Relaxed structures: In3AlSb4

Shear strain was applied to In3AlSb4 between [100] and [010]. The strain is the decrease of the right angle between them, in hundredths of a radian. Indices refer to the conventional cell of the ordered crystal (P2/m). On the cubic axes of the simpler crystal in which Al and In aren't told apart, [010] is of the type <110> and [100] is of the type <211>. Only the atoms relaxed in the strained cells.

In3AlSb4 (started in P2/m), unstable to distortion according to a learned potential, relaxed in r2SCAN (VASP):
{"group": "Cmmm", "cell": {"a": 8.508, "b": 12.032, "c": 4.24}, "sites": [["Al", "2a", 0, 0, 0], ["In", "2b", 0, 0.5, 0], ["In", "4f", 0.25, 0.25, 0.5], ["Sb", "4h", 0.2319, 0, 0.5], ["Sb", "4i", 0, 0.2388, 0]]}

In3AlSb4 (P2/m), +1.2% shear strain between [100] and [010], relaxed in PBEsol (VASP):
{"group": "P-1", "cell": {"a": 4.199, "b": 7.261, "c": 7.36, "alpha": 70.7, "beta": 89.77, "gamma": 89.31}, "sites": [["Al", "1a", 0, 0, 0], ["In", "1e", 0.5, 0.5, 0], ["In", "1f", 0.5, 0, 0.5], ["In", "1g", 0, 0.5, 0.5], ["Sb", "2i", 0.0005, 0.239, 0.2388], ["Sb", "2i", 0.4989, 0.2317, 0.7683]]}

In3AlSb4 (P2/m), +2.4% shear strain between [100] and [010], relaxed in PBEsol (VASP):
{"group": "P-1", "cell": {"a": 4.2, "b": 7.261, "c": 7.36, "alpha": 70.7, "beta": 89.55, "gamma": 88.62}, "sites": [["Al", "1a", 0, 0, 0], ["In", "1e", 0.5, 0.5, 0], ["In", "1f", 0.5, 0, 0.5], ["In", "1g", 0, 0.5, 0.5], ["Sb", "2i", 0.0008, 0.2391, 0.2389], ["Sb", "2i", 0.4979, 0.2316, 0.7684]]}

In3AlSb4 (P2/m), +2.4% shear strain between [100] and [010], relaxed in r2SCAN (VASP):
{"group": "P-1", "cell": {"a": 4.24, "b": 7.367, "c": 7.368, "alpha": 70.55, "beta": 88.62, "gamma": 89.54}, "sites": [["Al", "1a", 0, 0, 0], ["In", "1e", 0.5, 0.5, 0], ["In", "1f", 0.5, 0, 0.5], ["In", "1g", 0, 0.5, 0.5], ["Sb", "2i", 0.0008, 0.2389, 0.2388], ["Sb", "2i", 0.4976, 0.7684, 0.2318]]}

In3AlSb4 (P2/m), +3.6% shear strain between [100] and [010], relaxed in PBEsol (VASP):
{"group": "P-1", "cell": {"a": 4.2, "b": 7.262, "c": 7.36, "alpha": 70.69, "beta": 89.32, "gamma": 87.94}, "sites": [["Al", "1a", 0, 0, 0], ["In", "1e", 0.5, 0.5, 0], ["In", "1f", 0.5, 0, 0.5], ["In", "1g", 0, 0.5, 0.5], ["Sb", "2i", 0.001, 0.2391, 0.2389], ["Sb", "2i", 0.4967, 0.2314, 0.7687]]}

In3AlSb4 (P2/m), +3.6% shear strain between [100] and [010], relaxed in r2SCAN (VASP):
{"group": "P-1", "cell": {"a": 4.24, "b": 7.367, "c": 7.369, "alpha": 70.55, "beta": 87.94, "gamma": 89.31}, "sites": [["Al", "1a", 0, 0, 0], ["In", "1e", 0.5, 0.5, 0], ["In", "1f", 0.5, 0, 0.5], ["In", "1g", 0, 0.5, 0.5], ["Sb", "2i", 0.0008, 0.239, 0.2389], ["Sb", "2i", 0.4963, 0.7686, 0.2317]]}
